Relaxed structures: Mo2STe3

Biaxial strain was applied to Mo2STe3 in the (0001) plane. Positive strain is tensile. The atoms and the rest of the lattice relaxed, so that the only stress is the imposed one.

Mo2STe3 (P3m1), -2% biaxial strain in the (0001) plane, relaxed in rev-vdW-DF2 (VASP):
{"group": "P3m1", "cell": {"a": 3.369, "c": 13.744}, "sites": [["Mo", "1b", "1/3", "2/3", 0.2429], ["Mo", "1c", "2/3", "1/3", 0.7678], ["S", "1b", "1/3", "2/3", 0.8749], ["Te", "1b", "1/3", "2/3", 0.6291], ["Te", "1c", "2/3", "1/3", 0.1057], ["Te", "1c", "2/3", "1/3", 0.3795]]}

Mo2STe3 (P3m1), -1% biaxial strain in the (0001) plane, relaxed in rev-vdW-DF2 (VASP):
{"group": "P3m1", "cell": {"a": 3.403, "c": 13.676}, "sites": [["Mo", "1b", "1/3", "2/3", 0.243], ["Mo", "1c", "2/3", "1/3", 0.7677], ["S", "1b", "1/3", "2/3", 0.8745], ["Te", "1b", "1/3", "2/3", 0.6293], ["Te", "1c", "2/3", "1/3", 0.1062], ["Te", "1c", "2/3", "1/3", 0.3792]]}

Mo2STe3 (P3m1), +1% biaxial strain in the (0001) plane, relaxed in rev-vdW-DF2 (VASP):
{"group": "P3m1", "cell": {"a": 3.472, "c": 13.544}, "sites": [["Mo", "1b", "1/3", "2/3", 0.2431], ["Mo", "1c", "2/3", "1/3", 0.7677], ["S", "1b", "1/3", "2/3", 0.8739], ["Te", "1b", "1/3", "2/3", 0.6299], ["Te", "1c", "2/3", "1/3", 0.1069], ["Te", "1c", "2/3", "1/3", 0.3785]]}

Mo2STe3 (P3m1), +2% biaxial strain in the (0001) plane, relaxed in rev-vdW-DF2 (VASP):
{"group": "P3m1", "cell": {"a": 3.507, "c": 13.447}, "sites": [["Mo", "1b", "1/3", "2/3", 0.2425], ["Mo", "1c", "2/3", "1/3", 0.7684], ["S", "1b", "1/3", "2/3", 0.8741], ["Te", "1b", "1/3", "2/3", 0.6305], ["Te", "1c", "2/3", "1/3", 0.1065], ["Te", "1c", "2/3", "1/3", 0.378]]}

Mo2STe3 (P3m1), +2% biaxial strain in the (0001) plane, other dimensions held, relaxed in rev-vdW-DF2 (VASP):
{"group": "P3m1", "cell": {"a": 3.507, "c": 13.616}, "sites": [["Mo", "1b", "1/3", "2/3", 0.2424], ["Mo", "1c", "2/3", "1/3", 0.7683], ["S", "1b", "1/3", "2/3", 0.8729], ["Te", "1b", "1/3", "2/3", 0.632], ["Te", "1c", "2/3", "1/3", 0.1079], ["Te", "1c", "2/3", "1/3", 0.3764]]}
